Relaxed structures: Y3Pt2AuZn3

Films of Y3Pt2AuZn3 with (10-10) faces were cut to different thicknesses. Each has the bulk's composition, and bare surfaces. The in-plane lattice was held at the bulk's, and all atoms relaxed.

Y3Pt2AuZn3 (P-62m), relaxed in PBEsol:
{"group": "P-62m", "cell": {"a": 7.262, "c": 3.797}, "sites": [["Au", "1a", 0, 0, 0], ["Pt", "2d", "1/3", "2/3", 0.5], ["Y", "3f", 0, 0.5922, 0], ["Zn", "3g", 0, 0.2583, 0.5]]}

The (10-10) surface of Y3Pt2AuZn3 (P-62m), 6.3 Å film, relaxed in r2SCAN:
9
Lattice="7.3184 0 0 0 3.8393 0 0 0 18.1402" pbc="T T F"
Y 2.046 0 6.655
Pt 0.021 1.92 7.084
Zn 4.719 1.92 7.356
Au 3.641 0 9.07
Y 6.652 0 9.07
Zn 1.75 1.92 9.07
Zn 4.719 1.92 10.784
Pt 0.021 1.92 11.056
Y 2.046 0 11.485

The (10-10) surface of Y3Pt2AuZn3 (P-62m), 6.3 Å film, relaxed in PBEsol:
9
Lattice="7.2623 0 0 0 3.7975 0 0 0 18.1402" pbc="T T F"
Y 2.029 0 6.672
Pt 0.02 1.899 7.089
Zn 4.68 1.899 7.386
Au 3.612 0 9.07
Y 6.61 0 9.07
Zn 1.738 1.899 9.07
Zn 4.68 1.899 10.754
Pt 0.02 1.899 11.051
Y 2.029 0 11.468

The (10-10) surface of Y3Pt2AuZn3 (P-62m), 12.6 Å film, relaxed in r2SCAN:
18
Lattice="7.3184 0 0 0 3.8393 0 0 0 24.4275" pbc="T T F"
Y 2.073 0 6.63
Pt 0.028 1.92 7.041
Zn 4.705 1.92 7.335
Au 3.66 0 9.025
Y 6.674 0 9.045
Zn 1.761 1.92 9.094
Zn 4.598 1.92 10.693
Pt 7.292 1.92 11.169
Y 2.142 0 11.6
Y 5.801 0 12.827
Pt 3.633 1.92 13.258
Zn 0.938 1.92 13.734
Zn 5.42 1.92 15.333
Au 0.001 0 15.403
Y 3.015 0 15.382
Zn 1.046 1.92 17.092
Pt 3.687 1.92 17.387
Y 5.732 0 17.797

The (10-10) surface of Y3Pt2AuZn3 (P-62m), 12.6 Å film, relaxed in PBEsol:
18
Lattice="7.2623 0 0 0 3.7975 0 0 0 24.4275" pbc="T T F"
Y 2.046 0 6.672
Pt 0.027 1.899 7.075
Zn 4.674 1.899 7.383
Au 3.63 0 9.041
Y 6.626 0 9.072
Zn 1.745 1.899 9.119
Zn 4.564 1.899 10.705
Pt 7.239 1.899 11.178
Y 2.129 0 11.603
Y 5.76 0 12.824
Pt 3.607 1.899 13.249
Zn 0.933 1.899 13.723
Zn 5.377 1.899 15.308
Y 2.995 0 15.356
Au 7.261 0 15.386
Zn 1.043 1.899 17.045
Pt 3.658 1.899 17.352
Y 5.677 0 17.755

The (10-10) surface of Y3Pt2AuZn3 (P-62m), 18.9 Å film, relaxed in r2SCAN:
27
Lattice="7.3184 0 0 0 3.8393 0 0 0 30.7148" pbc="T T F"
Y 2.088 0 6.632
Pt 0.034 1.92 7.022
Zn 4.709 1.92 7.333
Au 3.664 0 9.016
Y 6.675 0 9.015
Zn 1.77 1.92 9.078
Zn 4.606 1.92 10.664
Pt 7.293 1.92 11.128
Y 2.136 0 11.605
Y 5.81 0 12.79
Pt 3.647 1.92 13.227
Zn 0.933 1.92 13.729
Y 2.993 0 15.357
Au 7.311 0 15.357
Zn 5.423 1.92 15.357
Zn 0.933 1.92 16.986
Pt 3.647 1.92 17.488
Y 5.81 0 17.925
Y 2.136 0 19.11
Pt 7.293 1.92 19.587
Zn 4.606 1.92 20.05
Zn 1.77 1.92 21.636
Au 3.664 0 21.698
Y 6.675 0 21.7
Zn 4.709 1.92 23.382
Pt 0.034 1.92 23.693
Y 2.088 0 24.083

The (10-10) surface of Y3Pt2AuZn3 (P-62m), 18.9 Å film, relaxed in PBEsol:
27
Lattice="7.2623 0 0 0 3.7975 0 0 0 30.7148" pbc="T T F"
Y 2.056 0 6.696
Pt 0.032 1.899 7.084
Zn 4.681 1.899 7.402
Au 3.635 0 9.052
Y 6.627 0 9.07
Zn 1.756 1.899 9.128
Zn 4.571 1.899 10.7
Pt 7.239 1.899 11.164
Y 2.127 0 11.631
Y 5.767 0 12.81
Pt 3.621 1.899 13.246
Zn 0.93 1.899 13.732
Y 2.963 0 15.357
Au 7.253 0 15.357
Zn 5.373 1.899 15.357
Zn 0.93 1.899 16.982
Pt 3.621 1.899 17.469
Y 5.767 0 17.905
Y 2.127 0 19.084
Pt 7.239 1.899 19.55
Zn 4.571 1.899 20.014
Y 6.627 0 21.645
Zn 1.756 1.899 21.586
Au 3.635 0 21.663
Zn 4.681 1.899 23.313
Pt 0.032 1.899 23.631
Y 2.056 0 24.019
